Relaxed structures: Y4Rh3Pd

One point defect at a time was put into Y4Rh3Pd: Rh vacancy (site 1 of 3); Rh-on-Pd antisite. The perfect cell has 32 atoms. Its lattice was held, and the atoms relaxed.

Y4Rh3Pd (P4/mmm), relaxed in r2SCAN+SOC:
{"group": "P4/mmm", "cell": {"a": 4.843, "c": 6.921}, "sites": [["Pd", "1d", 0.5, 0.5, 0.5], ["Rh", "1a", 0, 0, 0], ["Rh", "1b", 0, 0, 0.5], ["Rh", "1c", 0.5, 0.5, 0], ["Y", "4i", 0, 0.5, 0.2469]]}

A neutral Rh vacancy (site 1 of 3) in Y4Rh3Pd (P4/mmm), 32-atom cell, relaxed in r2SCAN:
{"group": "I4/mmm", "cell": {"a": 9.67, "c": 13.887}, "sites": [["Pd", "8f", 0.25, 0.25, 0.25], ["Rh", "2b", 0, 0, 0.5], ["Rh", "4c", 0, 0.5, 0], ["Rh", "4d", 0, 0.5, 0.25], ["Rh", "4e", 0, 0, 0.2504], ["Rh", "8h", 0.249, 0.249, 0.5], ["Y", "16n", 0, 0.2499, 0.123], ["Y", "16n", 0, 0.2505, 0.3764]]}

A neutral Rh vacancy (site 1 of 3) in Y4Rh3Pd (P4/mmm), 32-atom cell, relaxed in PBEsol:
{"group": "I4/mmm", "cell": {"a": 9.578, "c": 13.741}, "sites": [["Pd", "8f", 0.25, 0.25, 0.25], ["Rh", "2b", 0, 0, 0.5], ["Rh", "4c", 0, 0.5, 0], ["Rh", "4d", 0, 0.5, 0.25], ["Rh", "4e", 0, 0, 0.2508], ["Rh", "8h", 0.2485, 0.2485, 0.5], ["Y", "16n", 0, 0.2497, 0.1229], ["Y", "16n", 0, 0.2505, 0.3763]]}

A neutral Rh vacancy (site 1 of 3) in Y4Rh3Pd (P4/mmm), 32-atom cell, relaxed in r2SCAN+SOC:
{"group": "I4/mmm", "cell": {"a": 9.686, "c": 13.842}, "sites": [["Pd", "8f", 0.25, 0.25, 0.25], ["Rh", "2b", 0, 0, 0.5], ["Rh", "4c", 0, 0.5, 0], ["Rh", "4d", 0, 0.5, 0.25], ["Rh", "4e", 0, 0, 0.2505], ["Rh", "8h", 0.249, 0.249, 0.5], ["Y", "16n", 0, 0.2498, 0.123], ["Y", "16n", 0, 0.2504, 0.3764]]}

A neutral Rh-on-Pd antisite in Y4Rh3Pd (P4/mmm), 32-atom cell, relaxed in r2SCAN:
{"group": "I4/mmm", "cell": {"a": 9.67, "c": 13.887}, "sites": [["Pd", "2a", 0, 0, 0], ["Pd", "4c", 0, 0.5, 0], ["Rh", "2b", 0, 0, 0.5], ["Rh", "4d", 0, 0.5, 0.25], ["Rh", "4e", 0, 0, 0.2503], ["Rh", "8f", 0.25, 0.25, 0.25], ["Rh", "8h", 0.2498, 0.2498, 0], ["Y", "16n", 0, 0.2479, 0.3748], ["Y", "16n", 0, 0.2502, 0.1269]]}

A neutral Rh-on-Pd antisite in Y4Rh3Pd (P4/mmm), 32-atom cell, relaxed in PBEsol:
{"group": "I4/mmm", "cell": {"a": 9.578, "c": 13.741}, "sites": [["Pd", "2a", 0, 0, 0], ["Pd", "4c", 0, 0.5, 0], ["Rh", "2b", 0, 0, 0.5], ["Rh", "4d", 0, 0.5, 0.25], ["Rh", "4e", 0, 0, 0.2502], ["Rh", "8f", 0.25, 0.25, 0.25], ["Rh", "8h", 0.2498, 0.2498, 0], ["Y", "16n", 0, 0.248, 0.3748], ["Y", "16n", 0, 0.2502, 0.1269]]}

A neutral Rh-on-Pd antisite in Y4Rh3Pd (P4/mmm), 32-atom cell, relaxed in r2SCAN+SOC:
{"group": "I4/mmm", "cell": {"a": 9.686, "c": 13.842}, "sites": [["Pd", "2a", 0, 0, 0], ["Pd", "4c", 0, 0.5, 0], ["Rh", "2b", 0, 0, 0.5], ["Rh", "4d", 0, 0.5, 0.25], ["Rh", "4e", 0, 0, 0.2503], ["Rh", "8f", 0.25, 0.25, 0.25], ["Rh", "8h", 0.2499, 0.2499, 0], ["Y", "16n", 0, 0.2479, 0.3748], ["Y", "16n", 0, 0.2502, 0.1268]]}
